Relaxed structures: GeSiO4

In GeSiO4 at 6 GPa, every Ge atom was replaced by Zr, Sn or Hf. Each began in the structure of GeSiO4, and the atoms and the lattice relaxed at 6 GPa within its symmetry.

GeSiO4 (Cmmm), at 6 GPa, relaxed in PBE (GPAW):
{"group": "Cmmm", "cell": {"a": 6.087, "b": 6.144, "c": 2.798}, "sites": [["Ge", "2b", 0, 0.5, 0], ["O", "4h", 0.2036, 0.5, 0.5], ["O", "4i", 0, 0.1861, 0], ["Si", "2d", 0, 0, 0.5]]}

ZrSiO4 (Cmmm), at 6 GPa, relaxed in r2SCAN (VASP):
{"group": "Cmmm", "cell": {"a": 6.314, "b": 6.499, "c": 2.948}, "sites": [["O", "4h", 0.2244, 0.5, 0.5], ["O", "4i", 0, 0.1776, 0], ["Si", "2d", 0, 0, 0.5], ["Zr", "2b", 0, 0.5, 0]]}

ZrSiO4 (Cmmm), at 6 GPa, relaxed in PW91 (VASP):
{"group": "Cmmm", "cell": {"a": 6.362, "b": 6.543, "c": 2.963}, "sites": [["O", "4h", 0.2234, 0.5, 0.5], ["O", "4i", 0, 0.1779, 0], ["Si", "2d", 0, 0, 0.5], ["Zr", "2b", 0, 0.5, 0]]}

SnSiO4 (Cmmm), at 6 GPa, relaxed in r2SCAN (VASP):
{"group": "Cmmm", "cell": {"a": 6.21, "b": 6.368, "c": 2.933}, "sites": [["O", "4h", 0.2203, 0.5, 0.5], ["O", "4i", 0, 0.1779, 0], ["Si", "2d", 0, 0, 0.5], ["Sn", "2b", 0, 0.5, 0]]}

SnSiO4 (Cmmm), at 6 GPa, relaxed in PW91 (VASP):
{"group": "Cmmm", "cell": {"a": 6.269, "b": 6.434, "c": 2.963}, "sites": [["O", "4h", 0.2202, 0.5, 0.5], ["O", "4i", 0, 0.1771, 0], ["Si", "2d", 0, 0, 0.5], ["Sn", "2b", 0, 0.5, 0]]}

HfSiO4 (Cmmm), at 6 GPa, relaxed in r2SCAN (VASP):
{"group": "Cmmm", "cell": {"a": 6.268, "b": 6.446, "c": 2.93}, "sites": [["Hf", "2b", 0, 0.5, 0], ["O", "4h", 0.222, 0.5, 0.5], ["O", "4i", 0, 0.1789, 0], ["Si", "2d", 0, 0, 0.5]]}

HfSiO4 (Cmmm), at 6 GPa, relaxed in PBE (GPAW):
{"group": "Cmmm", "cell": {"a": 6.357, "b": 6.528, "c": 2.963}, "sites": [["Hf", "2b", 0, 0.5, 0], ["O", "4h", 0.2217, 0.5, 0.5], ["O", "4i", 0, 0.1787, 0], ["Si", "2d", 0, 0, 0.5]]}

HfSiO4 (Cmmm), at 6 GPa, relaxed in PW91 (VASP):
{"group": "Cmmm", "cell": {"a": 6.322, "b": 6.5, "c": 2.952}, "sites": [["Hf", "2b", 0, 0.5, 0], ["O", "4h", 0.2215, 0.5, 0.5], ["O", "4i", 0, 0.179, 0], ["Si", "2d", 0, 0, 0.5]]}
